Relaxed structures: Eu2Co3RuSi4

A uniaxial stress strained Eu2Co3RuSi4 along [010]. Positive strain is tensile. Indices refer to the conventional cell of the ordered crystal (C222). On the tetragonal axes of the simpler crystal in which Co and Ru aren't told apart, [010] is of the type <001>. The atoms and the rest of the lattice relaxed, so that the only stress is the imposed one.

Eu2Co3RuSi4 (C222), +1% uniaxial strain along [010], spin-polarized, relaxed in PBEsol:
{"group": "C222", "cell": {"a": 5.56, "b": 9.969, "c": 5.561}, "sites": [["Co", "2a", 0, 0, 0], ["Co", "2b", 0, 0.5, 0], ["Co", "2d", 0, 0, 0.5], ["Eu", "4k", 0.25, 0.25, 0.7501], ["Ru", "2c", 0, 0.5, 0.5], ["Si", "8l", 0.2445, 0.1167, 0.2437]]}

Eu2Co3RuSi4 (C222), +1% uniaxial strain along [010], spin-polarized, relaxed in r2SCAN:
{"group": "C222", "cell": {"a": 5.607, "b": 10.128, "c": 5.608}, "sites": [["Co", "2a", 0, 0, 0], ["Co", "2b", 0, 0.5, 0], ["Co", "2d", 0, 0, 0.5], ["Eu", "4k", 0.25, 0.25, 0.7509], ["Ru", "2c", 0, 0.5, 0.5], ["Si", "8l", 0.2449, 0.1127, 0.2445]]}

Eu2Co3RuSi4 (C222), +2% uniaxial strain along [010], spin-polarized, relaxed in PBEsol:
{"group": "C222", "cell": {"a": 5.547, "b": 10.068, "c": 5.548}, "sites": [["Co", "2a", 0, 0, 0], ["Co", "2b", 0, 0.5, 0], ["Co", "2d", 0, 0, 0.5], ["Eu", "4k", 0.25, 0.25, 0.75], ["Ru", "2c", 0, 0.5, 0.5], ["Si", "8l", 0.2446, 0.1162, 0.2438]]}

Eu2Co3RuSi4 (C222), +2% uniaxial strain along [010], spin-polarized, relaxed in r2SCAN:
{"group": "C222", "cell": {"a": 5.597, "b": 10.228, "c": 5.598}, "sites": [["Co", "2a", 0, 0, 0], ["Co", "2b", 0, 0.5, 0], ["Co", "2d", 0, 0, 0.5], ["Eu", "4k", 0.25, 0.25, 0.7509], ["Ru", "2c", 0, 0.5, 0.5], ["Si", "8l", 0.245, 0.1119, 0.2445]]}

Eu2Co3RuSi4 (C222), +3% uniaxial strain along [010], spin-polarized, relaxed in PBEsol:
{"group": "C222", "cell": {"a": 5.536, "b": 10.167, "c": 5.537}, "sites": [["Co", "2a", 0, 0, 0], ["Co", "2b", 0, 0.5, 0], ["Co", "2d", 0, 0, 0.5], ["Eu", "4k", 0.25, 0.25, 0.75], ["Ru", "2c", 0, 0.5, 0.5], ["Si", "8l", 0.2447, 0.1157, 0.2438]]}

Eu2Co3RuSi4 (C222), +3% uniaxial strain along [010], spin-polarized, relaxed in r2SCAN:
{"group": "C222", "cell": {"a": 5.588, "b": 10.328, "c": 5.588}, "sites": [["Co", "2a", 0, 0, 0], ["Co", "2b", 0, 0.5, 0], ["Co", "2d", 0, 0, 0.5], ["Eu", "4k", 0.25, 0.25, 0.7508], ["Ru", "2c", 0, 0.5, 0.5], ["Si", "8l", 0.245, 0.111, 0.2444]]}

Eu2Co3RuSi4 (C222), +3% uniaxial strain along [010], other dimensions held, spin-polarized, relaxed in PBEsol:
{"group": "C222", "cell": {"a": 5.572, "b": 10.167, "c": 5.574}, "sites": [["Co", "2a", 0, 0, 0], ["Co", "2b", 0, 0.5, 0], ["Co", "2d", 0, 0, 0.5], ["Eu", "4k", 0.25, 0.25, 0.7503], ["Ru", "2c", 0, 0.5, 0.5], ["Si", "8l", 0.2448, 0.1148, 0.244]]}

Eu2Co3RuSi4 (C222), +3% uniaxial strain along [010], other dimensions held, spin-polarized, relaxed in r2SCAN:
{"group": "C222", "cell": {"a": 5.618, "b": 10.328, "c": 5.619}, "sites": [["Co", "2a", 0, 0, 0], ["Co", "2b", 0, 0.5, 0], ["Co", "2d", 0, 0, 0.5], ["Eu", "4k", 0.25, 0.25, 0.751], ["Ru", "2c", 0, 0.5, 0.5], ["Si", "8l", 0.2451, 0.1103, 0.2446]]}
